Relaxed structures: Pb3SnSe4

One point defect at a time was put into Pb3SnSe4: Sn-on-Se antisite (site 2 of 3); Se vacancy (site 3 of 3); Pb-on-Se antisite (site 3 of 3). The perfect cell has 32 atoms. Its lattice was held, and the atoms relaxed.

Pb3SnSe4 (Pmn21), relaxed in r2SCAN:
{"group": "Pmn2_1", "cell": {"a": 12.297, "b": 6.175, "c": 6.186}, "sites": [["Pb", "2a", 0, 0.2508, 0.0082], ["Pb", "4b", 0.2499, 0.7489, 0.0066], ["Se", "2a", 0, 0.2802, 0.4853], ["Se", "2a", 0, 0.7418, 0.963], ["Se", "4b", 0.2479, 0.748, 0.4843], ["Sn", "2a", 0, 0.7338, 0.5133]]}

Pb3SnSe4 (Pmn21), relaxed in PBEsol:
{"group": "Pmn2_1", "cell": {"a": 12.126, "b": 6.066, "c": 6.075}, "sites": [["Pb", "2a", 0, 0.2497, 0.0025], ["Pb", "4b", 0.2498, 0.2491, 0.5027], ["Se", "2a", 0, 0.2577, 0.4864], ["Se", "2a", 0, 0.7474, 0.9737], ["Se", "4b", 0.246, 0.7476, 0.488], ["Sn", "2a", 0, 0.7431, 0.5076]]}

Pb3SnSe4 (Pmn21), relaxed in r2SCAN+rVV10:
{"group": "Pmn2_1", "cell": {"a": 12.218, "b": 6.127, "c": 6.132}, "sites": [["Pb", "2a", 0, 0.2478, 0.0059], ["Pb", "4b", 0.25, 0.2506, 0.5029], ["Se", "2a", 0, 0.2766, 0.4877], ["Se", "2a", 0, 0.7425, 0.967], ["Se", "4b", 0.2474, 0.7478, 0.487], ["Sn", "2a", 0, 0.7367, 0.5111]]}

A neutral Sn-on-Se antisite (site 2 of 3) in Pb3SnSe4 (Pmn21), 32-atom cell, relaxed in r2SCAN:
32
Lattice="0 6.1751 6.1862 0 -6.1751 6.1862 12.2966 0 0" pbc="T T T"
Se 6.148 1.563 2.864
Se 3.047 -1.535 3.031
Se 9.25 -1.535 3.031
Se 0 1.726 2.997
Sn 0 -1.699 3.062
Pb 6.148 -1.611 3.096
Pb 3.068 1.473 3.095
Pb 9.229 1.473 3.095
Se 3.123 -4.554 6.121
Se 9.174 -4.554 6.121
Se 6.148 -1.361 6.139
Se 3.118 1.591 6.12
Se 9.179 1.591 6.12
Sn 0 4.681 6.133
Se 6.148 4.804 6.139
Pb 0 -4.62 6.175
Pb 3.086 -1.587 6.19
Pb 9.21 -1.587 6.19
Se 0 -1.492 6.15
Pb 0 1.539 6.202
Pb 3.107 4.575 6.197
Pb 9.19 4.575 6.197
Sn 6.148 -4.73 6.254
Sn 6.148 1.444 6.256
Se 6.148 1.563 9.057
Sn 0 -1.685 9.247
Se 3.047 -1.535 9.203
Se 9.25 -1.535 9.203
Se 0 1.701 9.218
Pb 6.148 -1.617 9.266
Pb 3.078 1.47 9.293
Pb 9.219 1.47 9.293

A neutral Sn-on-Se antisite (site 2 of 3) in Pb3SnSe4 (Pmn21), 32-atom cell, relaxed in PBEsol:
32
Lattice="0 6.066 6.0755 0 -6.066 6.0755 12.1256 0 0" pbc="T T T"
Se 6.063 1.531 2.91
Sn 0 -1.603 3.003
Se 2.996 -1.527 2.989
Pb 6.063 -1.548 3.034
Se 9.13 -1.527 2.989
Pb 3.024 1.478 3.025
Pb 9.102 1.478 3.025
Se 0 1.61 2.965
Pb 0 -4.518 6.049
Se 3.094 -4.5 6.037
Se 9.031 -4.5 6.037
Se 0 -1.499 6.015
Se 6.063 -1.454 6.033
Se 3.092 1.542 6.037
Se 9.033 1.542 6.037
Sn 0 4.573 6.015
Se 6.063 4.61 6.034
Sn 6.063 -4.556 6.107
Pb 3.051 -1.525 6.057
Pb 9.075 -1.525 6.057
Pb 0 1.49 6.053
Sn 6.063 1.475 6.107
Pb 3.09 4.534 6.062
Pb 9.036 4.534 6.062
Se 6.063 1.53 8.988
Sn 0 -1.6 9.052
Se 2.995 -1.527 9.053
Pb 6.063 -1.549 9.083
Se 9.131 -1.527 9.053
Pb 3.025 1.476 9.106
Pb 9.1 1.476 9.106
Se 0 1.606 9.057

A neutral Se vacancy (site 3 of 3) in Pb3SnSe4 (Pmn21), 32-atom cell, relaxed in r2SCAN:
31
Lattice="0 6.1751 6.1862 0 -6.1751 6.1862 12.2966 0 0" pbc="T T T"
Se 6.111 1.508 2.909
Se 9.311 -1.471 2.979
Se 12.271 1.768 3.031
Sn 12.209 -1.604 3.116
Pb 9.278 1.524 3.118
Se 3.084 -1.675 3.192
Pb 6.069 -1.677 3.197
Pb 3.226 1.915 3.217
Pb 3.226 4.475 5.779
Se 12.242 -1.517 5.895
Se 12.273 4.651 5.916
Pb 3.041 -1.636 6.049
Se 3.192 -4.602 6.116
Se 9.286 -4.601 6.115
Se 3.212 1.582 6.108
Se 9.286 1.578 6.111
Pb 12.258 -4.707 6.228
Pb 9.234 -1.608 6.182
Se 6.095 -1.416 6.183
Pb 12.242 1.49 6.208
Pb 9.276 4.576 6.175
Se 6.113 4.774 6.185
Sn 6.047 -4.752 6.273
Sn 6.102 1.364 6.332
Se 6.094 1.507 9.112
Se 9.524 -1.457 9.152
Se 12.242 1.79 9.211
Sn 12.262 -1.625 9.322
Pb 9.236 1.516 9.314
Pb 3.043 1.642 9.338
Pb 5.824 -1.76 9.468

A neutral Se vacancy (site 3 of 3) in Pb3SnSe4 (Pmn21), 32-atom cell, relaxed in PBEsol:
31
Lattice="0 6.066 6.0755 0 -6.066 6.0755 12.1256 0 0" pbc="T T T"
Se 3.015 -1.495 2.994
Se 9.148 -1.514 3.001
Se 6.064 1.514 2.955
Pb 9.111 1.487 3.032
Se 0.01 1.596 3.024
Pb 3.066 1.737 3.033
Pb 6.067 -1.559 3.054
Sn 12.093 -1.578 3.071
Pb 3.072 4.524 5.713
Pb 3.036 -1.528 5.94
Se 12.124 -1.532 5.93
Se 0.014 4.531 5.946
Se 3.093 -4.544 6.027
Se 9.051 -4.547 6.036
Se 6.054 -1.48 6.044
Pb 9.103 -1.54 6.047
Se 9.05 1.524 6.033
Se 3.093 1.554 6.011
Se 6.06 4.587 6.037
Pb 0.002 -4.59 6.091
Sn 6.076 -4.599 6.107
Sn 6.082 1.452 6.122
Pb 12.12 1.469 6.099
Pb 9.111 4.527 6.072
Se 6.055 1.509 9.032
Se 9.171 -1.517 9.079
Pb 9.105 1.513 9.109
Se 0 1.615 9.098
Pb 3.037 1.606 9.096
Pb 5.921 -1.584 9.158
Sn 12.023 -1.611 9.182

A neutral Pb-on-Se antisite (site 3 of 3) in Pb3SnSe4 (Pmn21), 32-atom cell, relaxed in r2SCAN:
32
Lattice="0 6.1751 6.1862 0 -6.1751 6.1862 12.2966 0 0" pbc="T T T"
Se 6.138 1.544 2.853
Se 3.061 -1.516 3.027
Se 9.264 -1.533 3.044
Pb 6.137 -1.601 3.121
Pb 3.09 1.509 3.077
Pb 9.207 1.464 3.127
Se 12.245 1.708 3.057
Sn 12.249 -1.654 3.168
Se 12.281 -1.55 5.935
Se 12.245 4.625 5.98
Se 3.179 -4.584 6.095
Se 9.284 -4.596 6.11
Pb 3.098 -1.565 6.092
Se 6.159 -1.347 6.117
Se 3.185 1.587 6.099
Se 9.291 1.573 6.116
Se 6.139 4.828 6.142
Pb 12.269 -4.69 6.213
Pb 9.227 -1.604 6.185
Pb 12.278 1.456 6.242
Pb 3.089 4.608 6.182
Pb 9.205 4.568 6.236
Sn 6.062 -4.732 6.251
Sn 6.073 1.443 6.251
Se 6.159 1.568 9.039
Pb 2.967 -1.506 9.204
Se 9.31 -1.53 9.228
Se 12.281 1.752 9.244
Pb 6.225 -1.606 9.314
Pb 9.231 1.514 9.309
Pb 3.1 1.602 9.262
Sn 12.203 -1.736 9.438

A neutral Pb-on-Se antisite (site 3 of 3) in Pb3SnSe4 (Pmn21), 32-atom cell, relaxed in PBEsol:
32
Lattice="0 6.066 6.0755 0 -6.066 6.0755 12.1256 0 0" pbc="T T T"
Se 6.058 1.524 2.903
Se 2.999 -1.503 2.977
Pb 6.098 -1.55 3.043
Se 9.139 -1.504 2.988
Pb 3.037 1.455 3.002
Pb 9.083 1.478 3.022
Se 12.09 1.616 3.011
Sn 12.068 -1.593 3.082
Se 12.116 -1.525 5.906
Se 12.093 4.542 5.942
Se 3.09 -4.521 6.001
Se 9.048 -4.528 6.015
Pb 3.053 -1.522 5.959
Pb 9.103 -1.532 6.045
Se 6.072 -1.442 6.008
Se 3.089 1.545 6.002
Se 9.051 1.536 6.016
Se 6.058 4.625 6.031
Pb 0.011 -4.59 6.091
Sn 6.052 -4.609 6.114
Pb 0.014 1.458 6.106
Sn 6.054 1.455 6.115
Pb 3.04 4.544 6.088
Pb 9.081 4.533 6.083
Pb 2.956 -1.494 9.042
Se 6.073 1.546 8.979
Pb 6.165 -1.553 9.125
Se 9.179 -1.502 9.062
Pb 9.104 1.517 9.097
Pb 3.05 1.593 9.079
Se 12.112 1.643 9.086
Sn 12.027 -1.643 9.215

A neutral Pb-on-Se antisite (site 3 of 3) in Pb3SnSe4 (Pmn21), 32-atom cell, relaxed in r2SCAN+rVV10:
32
Lattice="0 6.127 6.1324 0 -6.127 6.1324 12.2179 0 0" pbc="T T T"
Se 6.101 1.527 2.853
Se 3.021 -1.507 3.001
Se 9.195 -1.523 3.021
Pb 3.063 1.499 3.042
Se 12.168 1.677 3.041
Pb 6.104 -1.588 3.086
Sn 12.183 -1.631 3.127
Pb 9.146 1.465 3.078
Se 12.202 -1.545 5.905
Se 12.168 4.582 5.948
Pb 3.079 -1.538 6.039
Se 9.176 -4.564 6.063
Se 3.128 -4.548 6.052
Pb 9.173 -1.576 6.117
Se 6.121 -1.359 6.073
Se 3.134 1.576 6.053
Se 9.183 1.559 6.067
Pb 3.063 4.588 6.124
Se 6.101 4.768 6.096
Pb 0.005 -4.658 6.159
Sn 6.062 -4.688 6.189
Pb 0.013 1.443 6.186
Sn 6.072 1.441 6.188
Pb 9.146 4.549 6.165
Se 6.121 1.551 8.984
Pb 2.961 -1.498 9.124
Pb 6.188 -1.593 9.223
Se 9.255 -1.521 9.151
Pb 9.173 1.513 9.209
Pb 3.08 1.587 9.173
Se 12.202 1.719 9.173
Sn 12.135 -1.708 9.337
